Relaxed structures: Sr2CrTaO6

In Sr2CrTaO6, one Sr atom in 8 was replaced by Na, Rb or In. All runs used one cell of 40 atoms, in which the atoms and the lattice relaxed.

Sr2CrTaO6 (I4/m), spin-polarized, not the ground state, relaxed in r2SCAN+rVV10:
{"group": "I4/m", "cell": {"a": 5.545, "c": 7.898}, "sites": [["Cr", "2a", 0, 0, 0], ["O", "4e", 0, 0, 0.2498], ["O", "8h", 0.2221, 0.7225, 0], ["Sr", "4d", 0, 0.5, 0.25], ["Ta", "2b", 0, 0, 0.5]]}

Na substituting for Sr in Sr2CrTaO6 (I4/m), 1 in 8, spin-polarized, not the ground state, relaxed in r2SCAN:
{"group": "I-4", "cell": {"a": 7.839, "c": 15.733}, "sites": [["Cr", "8g", 0.2497, 0.2499, 0.125], ["Na", "2b", 0, 0, 0.5], ["O", "8g", 0.0005, 0.2275, 0.1255], ["O", "8g", 0.0007, 0.7279, 0.8746], ["O", "8g", 0.0016, 0.7248, 0.374], ["O", "8g", 0.0017, 0.2299, 0.6255], ["O", "8g", 0.2463, 0.7536, 0.9991], ["O", "8g", 0.2496, 0.7502, 0.7504], ["Sr", "2a", 0, 0, 0], ["Sr", "2c", 0, 0.5, 0.25], ["Sr", "2d", 0, 0.5, 0.75], ["Sr", "4e", 0, 0, 0.2494], ["Sr", "4f", 0, 0.5, 0.5002], ["Ta", "8g", 0.2469, 0.7531, 0.6235]]}

Na substituting for Sr in Sr2CrTaO6 (I4/m), 1 in 8, spin-polarized, not the ground state, relaxed in PBEsol:
{"group": "I-4", "cell": {"a": 7.795, "c": 15.663}, "sites": [["Cr", "8g", 0.2495, 0.2497, 0.1251], ["Na", "2b", 0, 0, 0.5], ["O", "8g", 0.0014, 0.2249, 0.1257], ["O", "8g", 0.0017, 0.7256, 0.8744], ["O", "8g", 0.0027, 0.7224, 0.3741], ["O", "8g", 0.0029, 0.2278, 0.6255], ["O", "8g", 0.2459, 0.7541, 0.9986], ["O", "8g", 0.2496, 0.2497, 0.2491], ["Sr", "2a", 0, 0, 0], ["Sr", "2c", 0, 0.5, 0.25], ["Sr", "2d", 0, 0.5, 0.75], ["Sr", "4e", 0, 0, 0.2495], ["Sr", "4f", 0, 0.5, 0.5003], ["Ta", "8g", 0.247, 0.7529, 0.6236]]}

Na substituting for Sr in Sr2CrTaO6 (I4/m), 1 in 8, spin-polarized, not the ground state, relaxed in r2SCAN+rVV10:
{"group": "I-4", "cell": {"a": 7.815, "c": 15.695}, "sites": [["Cr", "8g", 0.2496, 0.2499, 0.125], ["Na", "2b", 0, 0, 0.5], ["O", "8g", 0.0006, 0.2272, 0.1255], ["O", "8g", 0.0009, 0.7276, 0.8746], ["O", "8g", 0.0019, 0.7243, 0.374], ["O", "8g", 0.002, 0.2293, 0.6254], ["O", "8g", 0.2463, 0.7536, 0.999], ["O", "8g", 0.2495, 0.7501, 0.7505], ["Sr", "2a", 0, 0, 0], ["Sr", "2c", 0, 0.5, 0.25], ["Sr", "2d", 0, 0.5, 0.75], ["Sr", "4e", 0, 0, 0.2494], ["Sr", "4f", 0, 0.5, 0.5002], ["Ta", "8g", 0.2468, 0.7531, 0.6235]]}

Rb substituting for Sr in Sr2CrTaO6 (I4/m), 1 in 8, spin-polarized, not the ground state, relaxed in r2SCAN:
{"group": "I-4", "cell": {"a": 7.883, "c": 15.747}, "sites": [["Cr", "8g", 0.2492, 0.2492, 0.1255], ["O", "8g", 0.0003, 0.2557, 0.6277], ["O", "8g", 0.0003, 0.7414, 0.3726], ["O", "8g", 0.0015, 0.2462, 0.1266], ["O", "8g", 0.0016, 0.7504, 0.8734], ["O", "8g", 0.2424, 0.7576, 0.9996], ["O", "8g", 0.2488, 0.7508, 0.2508], ["Rb", "2b", 0, 0, 0.5], ["Sr", "2a", 0, 0, 0], ["Sr", "2c", 0, 0.5, 0.25], ["Sr", "2d", 0, 0.5, 0.75], ["Sr", "4e", 0, 0, 0.25], ["Sr", "4f", 0, 0.5, 0.5001], ["Ta", "8g", 0.2494, 0.7506, 0.6247]]}

Rb substituting for Sr in Sr2CrTaO6 (I4/m), 1 in 8, spin-polarized, not the ground state, relaxed in PBEsol:
{"group": "I-4", "cell": {"a": 7.837, "c": 15.668}, "sites": [["Cr", "8g", 0.2491, 0.2493, 0.1255], ["O", "8g", 0.0015, 0.2507, 0.6283], ["O", "8g", 0.0016, 0.7364, 0.3732], ["O", "8g", 0.0025, 0.2405, 0.1265], ["O", "8g", 0.0026, 0.7448, 0.8733], ["O", "8g", 0.2423, 0.2425, 0.001], ["O", "8g", 0.2481, 0.7498, 0.2513], ["Rb", "2b", 0, 0, 0.5], ["Sr", "2a", 0, 0, 0], ["Sr", "2c", 0, 0.5, 0.25], ["Sr", "2d", 0, 0.5, 0.75], ["Sr", "4e", 0, 0, 0.2499], ["Sr", "4f", 0, 0.5, 0.5003], ["Ta", "8g", 0.2494, 0.2494, 0.3753]]}

Rb substituting for Sr in Sr2CrTaO6 (I4/m), 1 in 8, spin-polarized, not the ground state, relaxed in r2SCAN+rVV10:
{"group": "I-4", "cell": {"a": 7.859, "c": 15.704}, "sites": [["Cr", "8g", 0.2492, 0.2492, 0.1254], ["O", "8g", 0.0006, 0.2545, 0.6278], ["O", "8g", 0.0006, 0.7405, 0.3727], ["O", "8g", 0.0017, 0.245, 0.1266], ["O", "8g", 0.0018, 0.7492, 0.8734], ["O", "8g", 0.2424, 0.7576, 0.9995], ["O", "8g", 0.2488, 0.7506, 0.2509], ["Rb", "2b", 0, 0, 0.5], ["Sr", "2a", 0, 0, 0], ["Sr", "2c", 0, 0.5, 0.25], ["Sr", "2d", 0, 0.5, 0.75], ["Sr", "4e", 0, 0, 0.2501], ["Sr", "4f", 0, 0.5, 0.5001], ["Ta", "8g", 0.2494, 0.7506, 0.6247]]}

In substituting for Sr in Sr2CrTaO6 (I4/m), 1 in 8, spin-polarized, not the ground state, relaxed in r2SCAN:
{"group": "I-4", "cell": {"a": 7.852, "c": 15.835}, "sites": [["Cr", "8g", 0.249, 0.7504, 0.875], ["In", "2b", 0, 0, 0.5], ["O", "8g", 0.0004, 0.7158, 0.3736], ["O", "8g", 0.0006, 0.7821, 0.1267], ["O", "8g", 0.001, 0.2829, 0.8747], ["O", "8g", 0.0014, 0.2152, 0.6213], ["O", "8g", 0.2446, 0.7549, 0.9996], ["O", "8g", 0.2456, 0.748, 0.7495], ["Sr", "2a", 0, 0, 0], ["Sr", "2c", 0, 0.5, 0.25], ["Sr", "2d", 0, 0.5, 0.75], ["Sr", "4e", 0, 0, 0.2512], ["Sr", "4f", 0, 0.5, 0.5005], ["Ta", "8g", 0.2489, 0.2507, 0.3757]]}

In substituting for Sr in Sr2CrTaO6 (I4/m), 1 in 8, spin-polarized, not the ground state, relaxed in PBEsol:
{"group": "I-4", "cell": {"a": 7.816, "c": 15.725}, "sites": [["Cr", "8g", 0.248, 0.7513, 0.8744], ["In", "2b", 0, 0, 0.5], ["O", "8g", 0.0003, 0.7235, 0.874], ["O", "8g", 0.0004, 0.2216, 0.1265], ["O", "8g", 0.0025, 0.7192, 0.3738], ["O", "8g", 0.0038, 0.2267, 0.6256], ["O", "8g", 0.2439, 0.7559, 0.9986], ["O", "8g", 0.248, 0.7513, 0.7503], ["Sr", "2a", 0, 0, 0], ["Sr", "2c", 0, 0.5, 0.25], ["Sr", "2d", 0, 0.5, 0.75], ["Sr", "4e", 0, 0, 0.2502], ["Sr", "4f", 0, 0.5, 0.5008], ["Ta", "8g", 0.2479, 0.2493, 0.3758]]}

In substituting for Sr in Sr2CrTaO6 (I4/m), 1 in 8, spin-polarized, not the ground state, relaxed in r2SCAN+rVV10:
{"group": "I-4", "cell": {"a": 7.827, "c": 15.797}, "sites": [["Cr", "8g", 0.2489, 0.7504, 0.875], ["In", "2b", 0, 0, 0.5], ["O", "8g", 0.0003, 0.7828, 0.1268], ["O", "8g", 0.0007, 0.7152, 0.3736], ["O", "8g", 0.0007, 0.2835, 0.8747], ["O", "8g", 0.0017, 0.2146, 0.6212], ["O", "8g", 0.2446, 0.7549, 0.9995], ["O", "8g", 0.2456, 0.748, 0.7497], ["Sr", "2a", 0, 0, 0], ["Sr", "2c", 0, 0.5, 0.25], ["Sr", "2d", 0, 0.5, 0.75], ["Sr", "4e", 0, 0, 0.2512], ["Sr", "4f", 0, 0.5, 0.5004], ["Ta", "8g", 0.2489, 0.2506, 0.3757]]}
